Relaxed structures: KBr3

Films of KBr3 were cut with (10-10) or (11-20) faces. Each has the bulk's composition, and bare surfaces. The in-plane lattice was held at the bulk's, and all atoms relaxed.

KBr3 (R-3m), relaxed in PBEsol+D3(BJ) (SIESTA):
{"group": "R-3m", "cell": {"a": 5.132, "c": 22.69}, "sites": [["Br", "3b", 0, 0, 0.5], ["Br", "6c", 0, 0, 0.3875], ["K", "3a", 0, 0, 0]]}

The (10-10) surface of KBr3 (R-3m), 10.7 Å film, relaxed in HSE06 (our DFT code):
28
Lattice="5.3468 0 0 0 23.3497 0 0 0 22.1977" pbc="T T F"
Br 2.673 7.579 5.847
Br 2.673 5.044 6.506
Br 2.673 2.61 7.005
K 2.673 16.735 7.441
Br 0 22.892 7.511
K 0 7.243 7.58
Br 0 20.558 8.023
Br 0 17.821 8.551
K 2.673 0.536 9.532
Br 2.673 14.301 9.457
Br 2.673 11.606 9.576
Br 2.673 9.18 9.708
Br 0 6.414 10.816
Br 0 3.892 11.099
K 0 15.566 11.099
Br 0 1.369 11.382
Br 2.673 21.952 12.489
Br 2.673 19.527 12.622
K 2.673 7.247 12.666
Br 2.673 16.832 12.74
Br 0 13.312 13.647
Br 0 10.575 14.175
K 0 0.54 14.618
Br 0 8.241 14.687
K 2.673 14.397 14.757
Br 2.673 5.173 15.193
Br 2.673 2.739 15.691
Br 2.673 0.204 16.35

The (10-10) surface of KBr3 (R-3m), 10.7 Å film, relaxed in PBEsol (our DFT code):
28
Lattice="5.3103 0 0 0 22.7231 0 0 0 22.1977" pbc="T T F"
Br 2.655 7.409 5.878
Br 2.655 4.882 6.53
Br 2.655 2.421 7.009
K 2.655 16.364 7.444
K 0 6.964 7.574
Br 0 22.408 7.609
Br 0 20.032 8.104
Br 0 17.337 8.61
Br 2.655 13.975 9.484
K 2.655 0.506 9.594
Br 2.655 11.305 9.557
Br 2.655 8.851 9.664
Br 0 6.314 10.768
Br 0 3.787 11.099
K 0 15.149 11.099
Br 0 1.261 11.43
Br 2.655 21.446 12.534
K 2.655 7.068 12.603
Br 2.655 18.993 12.641
Br 2.655 16.323 12.713
Br 0 12.96 13.588
Br 0 10.266 14.094
K 0 0.611 14.624
Br 0 7.89 14.588
K 2.655 13.933 14.753
Br 2.655 5.154 15.189
Br 2.655 2.692 15.668
Br 2.655 0.166 16.32

The (10-10) surface of KBr3 (R-3m), 10.7 Å film, relaxed in r2SCAN (our DFT code):
28
Lattice="5.2851 0 0 0 23.3576 0 0 0 22.1977" pbc="T T F"
Br 2.643 7.607 5.861
Br 2.643 5.076 6.583
Br 2.643 2.614 7.131
K 2.643 16.801 7.484
Br 0 22.956 7.54
K 0 7.161 7.624
Br 0 20.599 8.111
Br 0 17.865 8.695
Br 2.643 14.327 9.471
K 2.643 0.459 9.553
Br 2.643 11.613 9.596
Br 2.643 9.157 9.719
Br 0 6.442 10.827
Br 0 3.893 11.099
K 0 15.572 11.099
Br 0 1.344 11.371
Br 2.643 21.986 12.479
K 2.643 7.327 12.645
Br 2.643 19.53 12.602
Br 2.643 16.816 12.727
Br 0 13.278 13.502
Br 0 10.545 14.086
K 0 0.625 14.574
Br 0 8.188 14.657
K 2.643 14.343 14.713
Br 2.643 5.172 15.067
Br 2.643 2.71 15.615
Br 2.643 0.179 16.337

The (11-20) surface of KBr3 (R-3m), 10.6 Å film, relaxed in HSE06 (our DFT code):
16
Lattice="8.3728 0.0588 0 -3.4746 8.5843 0 0 0 20.9654" pbc="T T F"
Br 4.186 0.029 6.42
Br 6.48 1.126 6.381
Br -1.582 7.518 6.381
K -1.737 4.292 6.813
K 0 0 8.903
Br 0.116 3.335 9.338
Br 2.449 4.322 9.31
Br 4.782 5.308 9.338
Br 6.52 1.016 11.627
Br -1.622 7.627 11.627
Br 4.186 0.029 11.656
K -1.737 4.292 12.063
K 0 0 14.152
Br 2.449 4.322 14.546
Br 0.155 3.225 14.585
Br 4.743 5.418 14.585

The (11-20) surface of KBr3 (R-3m), 10.6 Å film, relaxed in PBEsol (our DFT code):
16
Lattice="8.1714 -0.0001 0 -3.4509 8.5258 0 0 0 20.9654" pbc="T T F"
Br 4.086 0 6.434
Br 6.39 1.084 6.389
Br -1.67 7.441 6.389
K -1.725 4.263 6.871
K 0 0 8.9
Br 2.36 4.263 9.344
Br 0.027 3.261 9.388
Br 4.693 5.265 9.388
Br 4.086 0 11.621
Br 6.419 1.002 11.577
Br -1.698 7.524 11.577
K -1.725 4.263 12.066
K 0 0 14.094
Br 2.36 4.263 14.532
Br 0.056 3.179 14.576
Br 4.665 5.347 14.576

The (11-20) surface of KBr3 (R-3m), 10.6 Å film, relaxed in r2SCAN (our DFT code):
16
Lattice="8.3619 0.0927 0 -3.4346 8.4854 0 0 0 20.9654" pbc="T T F"
Br 6.514 1.114 6.419
Br -1.586 7.464 6.419
Br 4.181 0.046 6.465
K -1.717 4.243 6.809
K 0 0 8.942
Br 2.464 4.289 9.326
Br 0.103 3.307 9.353
Br 4.824 5.271 9.353
Br 4.181 0.046 11.639
Br 6.541 1.028 11.613
Br -1.614 7.55 11.613
K -1.717 4.243 12.023
K 0 0 14.157
Br 0.131 3.222 14.546
Br 2.464 4.289 14.5
Br 4.796 5.356 14.546

The (11-20) surface of KBr3 (R-3m), 10.6 Å film, relaxed in PBEsol+D3(BJ) (SIESTA):
16
Lattice="8.1219 0.0909 0 -3.3351 8.2396 0 0 0 20.9654" pbc="T T F"
Br 6.431 1.034 6.426
Br -1.644 7.296 6.426
Br 4.061 0.045 6.531
K -1.668 4.12 6.843
K 0 0 8.958
Br 0.025 3.209 9.397
Br 2.393 4.165 9.377
Br 4.762 5.122 9.397
Br 4.061 0.045 11.588
Br 6.43 1.002 11.568
Br -1.643 7.329 11.568
K -1.668 4.12 12.008
K 0 0 14.122
Br 2.393 4.165 14.434
Br 0.023 3.176 14.54
Br 4.763 5.154 14.54
